Relaxed structures: TiMo6Co

One point defect at a time was put into TiMo6Co: Mo vacancy (next to 2 Co, 10 Mo and 2 Ti); Ti-on-Mo antisite (next to 2 Co, 10 Mo and 2 Ti); Co-on-Mo antisite (next to 2 Co, 10 Mo and 2 Ti). The perfect cell has 24 atoms. Its lattice was held, and the atoms relaxed.

A neutral Mo vacancy (next to 2 Co, 10 Mo and 2 Ti) in TiMo6Co (C2/m), 24-atom cell, spin-polarized, relaxed in r2SCAN:
23
Lattice="4.9142 -4.7028 -0.0305 -4.9142 -4.7028 0.0305 3.9038 0 -7.8988" pbc="T T T"
Mo 0.973 -6.285 -6.865
Mo 0.973 -3.121 -6.865
Mo 5.919 -4.703 -6.846
Mo 2.893 -7.836 -5.853
Mo 2.872 -4.703 -5.9
Mo 2.893 -1.57 -5.853
Mo 4.86 -6.279 -4.928
Mo -0.013 -4.703 -4.871
Mo 4.86 -3.127 -4.928
Co 1.958 -6.308 -3.955
Co 1.958 -3.098 -3.955
Co 1.955 0 -3.956
Mo 3.863 -4.703 -2.989
Mo -0.948 -6.263 -2.922
Mo -0.948 -3.142 -2.922
Mo 1.019 -7.842 -2.031
Mo 1.019 -1.563 -2.031
Mo 2.901 -6.249 -1.054
Mo 2.901 -3.157 -1.054
Mo -2.012 -4.703 -1.016
Ti 0.035 -6.234 -0.06
Ti 0.035 -3.171 -0.06
Ti 4.899 -4.703 -0.034

A neutral Mo vacancy (next to 2 Co, 10 Mo and 2 Ti) in TiMo6Co (C2/m), 24-atom cell, spin-polarized, relaxed in PBEsol:
23
Lattice="4.8654 -4.6748 -0.0263 -4.8654 -4.6748 0.0263 3.8587 0 -7.8181" pbc="T T T"
Mo 0.947 -6.247 -6.794
Mo 5.848 -4.675 -6.774
Mo 0.947 -3.103 -6.794
Mo 2.854 -7.789 -5.794
Mo 2.84 -4.675 -5.847
Mo 2.854 -1.56 -5.794
Mo 4.792 -6.238 -4.865
Mo 4.792 -3.112 -4.865
Mo -0.018 -4.675 -4.808
Co 1.953 -6.285 -3.93
Co 6.797 -4.675 -3.946
Co 1.953 -3.065 -3.93
Mo -0.92 -6.227 -2.901
Mo 3.812 -4.675 -2.948
Mo -0.92 -3.123 -2.901
Mo 1.006 -7.803 -2.008
Mo 1.006 -1.546 -2.008
Mo 2.877 -6.22 -1.052
Mo 2.877 -3.129 -1.052
Mo -1.983 -4.675 -1.013
Ti 0.029 -6.205 -0.047
Ti 4.85 -4.675 -0.029
Ti 0.029 -3.145 -0.047

A neutral Ti-on-Mo antisite (next to 2 Co, 10 Mo and 2 Ti) in TiMo6Co (C2/m), 24-atom cell, spin-polarized, relaxed in r2SCAN:
24
Lattice="4.9142 -4.7028 -0.0305 -4.9142 -4.7028 0.0305 3.9038 0 -7.8988" pbc="T T T"
Ti -1.004 -4.703 -7.86
Mo 0.972 -6.272 -6.855
Mo 5.881 -4.703 -6.897
Mo 0.972 -3.134 -6.855
Mo 2.865 -7.841 -5.868
Mo 2.867 -4.703 -5.87
Mo 2.865 -1.564 -5.868
Mo 4.862 -6.277 -4.939
Mo -0.048 -4.703 -4.889
Mo 4.862 -3.129 -4.939
Co 1.959 -6.277 -3.959
Co 6.862 -4.703 -3.987
Co 1.959 -3.129 -3.959
Mo -0.985 -6.284 -2.961
Mo 3.945 -4.703 -2.971
Mo -0.985 -3.121 -2.961
Ti 1.067 -4.703 -2.075
Mo 1.038 -7.826 -2.023
Mo 1.038 -1.579 -2.023
Mo 2.946 -6.282 -1.027
Mo -1.974 -4.703 -1.018
Mo 2.946 -3.124 -1.027
Ti -0.008 -6.283 -0.004
Ti -0.008 -3.123 -0.004

A neutral Ti-on-Mo antisite (next to 2 Co, 10 Mo and 2 Ti) in TiMo6Co (C2/m), 24-atom cell, spin-polarized, relaxed in PBEsol:
24
Lattice="4.8654 -4.6748 -0.0263 -4.8654 -4.6748 0.0263 3.8587 0 -7.8181" pbc="T T T"
Ti -1.002 -4.675 -7.786
Mo 0.946 -6.233 -6.785
Mo 5.809 -4.675 -6.822
Mo 0.946 -3.116 -6.785
Mo 2.829 -7.793 -5.809
Mo 2.834 -4.675 -5.816
Mo 2.829 -1.557 -5.809
Mo 4.806 -6.237 -4.883
Mo 4.806 -3.112 -4.883
Mo -0.061 -4.675 -4.845
Co 1.937 -6.232 -3.908
Co 6.794 -4.675 -3.944
Co 1.937 -3.117 -3.908
Mo -0.967 -6.243 -2.938
Mo 3.919 -4.675 -2.947
Mo -0.967 -3.106 -2.938
Ti 1.055 -4.675 -2.053
Mo 1.026 -7.783 -1.998
Mo 1.026 -1.567 -1.998
Mo 2.92 -6.241 -1.018
Mo -1.947 -4.675 -1.012
Mo 2.92 -3.108 -1.018
Ti -0.009 -6.246 -0.004
Ti -0.009 -3.104 -0.004

A neutral Co-on-Mo antisite (next to 2 Co, 10 Mo and 2 Ti) in TiMo6Co (C2/m), 24-atom cell, spin-polarized, relaxed in r2SCAN:
24
Lattice="4.9142 -4.7028 -0.0305 -4.9142 -4.7028 0.0305 3.9038 0 -7.8988" pbc="T T T"
Mo 0.981 -6.275 -6.864
Mo 5.903 -4.703 -6.882
Mo 0.981 -3.13 -6.864
Mo 2.878 -7.84 -5.86
Mo 2.881 -4.703 -5.905
Mo 2.878 -1.566 -5.86
Mo 4.86 -6.277 -4.935
Mo -0.027 -4.703 -4.88
Mo 4.86 -3.129 -4.935
Co 6.855 -4.703 -3.981
Co 1.939 -6.256 -3.937
Co 1.939 -3.149 -3.937
Mo 3.902 -4.703 -2.984
Mo -0.969 -6.269 -2.944
Mo -0.969 -3.137 -2.944
Mo 1.028 -7.824 -2.024
Co 1.01 -4.703 -2.007
Mo 1.028 -1.581 -2.024
Mo 2.932 -6.264 -1.046
Mo -1.987 -4.703 -1.025
Mo 2.932 -3.141 -1.046
Ti 0.033 -6.25 -0.039
Ti -4.908 -4.703 0.024
Ti 0.033 -3.156 -0.039

A neutral Co-on-Mo antisite (next to 2 Co, 10 Mo and 2 Ti) in TiMo6Co (C2/m), 24-atom cell, spin-polarized, relaxed in PBEsol:
24
Lattice="4.8654 -4.6748 -0.0263 -4.8654 -4.6748 0.0263 3.8587 0 -7.8181" pbc="T T T"
Mo 0.959 -6.238 -6.795
Mo 5.83 -4.675 -6.815
Mo 0.959 -3.111 -6.795
Mo 2.841 -7.797 -5.813
Mo 2.848 -4.675 -5.849
Mo 2.841 -1.553 -5.813
Mo 4.793 -6.233 -4.874
Mo 4.793 -3.117 -4.874
Mo -0.023 -4.675 -4.811
Co 1.924 -6.228 -3.926
Co 6.773 -4.675 -3.944
Co 1.924 -3.121 -3.926
Mo -0.941 -6.225 -2.933
Mo 3.847 -4.675 -2.948
Mo -0.941 -3.124 -2.933
Mo 1.02 -7.773 -2.003
Mo 1.02 -1.577 -2.003
Co 0.977 -4.675 -1.873
Mo 2.911 -6.23 -1.047
Mo -1.953 -4.675 -1.024
Mo 2.911 -3.12 -1.047
Ti 0.031 -6.212 -0.032
Ti -4.857 -4.675 0.018
Ti 0.031 -3.137 -0.032
